Relaxed structures: BeAl2SiN4

In BeAl2SiN4, every N atom was replaced by P or As. Each began in the structure of BeAl2SiN4, and the atoms and the lattice relaxed within its symmetry.

BeAl2SiP4 (I-42m), relaxed in PBEsol:
{"group": "I-42m", "cell": {"a": 5.274, "c": 10.623}, "sites": [["Al", "4d", 0, 0.5, 0.25], ["Be", "2a", 0, 0, 0], ["P", "8i", 0.2443, 0.2443, 0.1157], ["Si", "2b", 0, 0, 0.5]]}

BeAl2SiAs4 (I-42m), relaxed in PBEsol:
{"group": "I-42m", "cell": {"a": 5.487, "c": 11.049}, "sites": [["Al", "4d", 0, 0.5, 0.25], ["As", "8i", 0.2423, 0.2423, 0.1164], ["Be", "2a", 0, 0, 0], ["Si", "2b", 0, 0, 0.5]]}
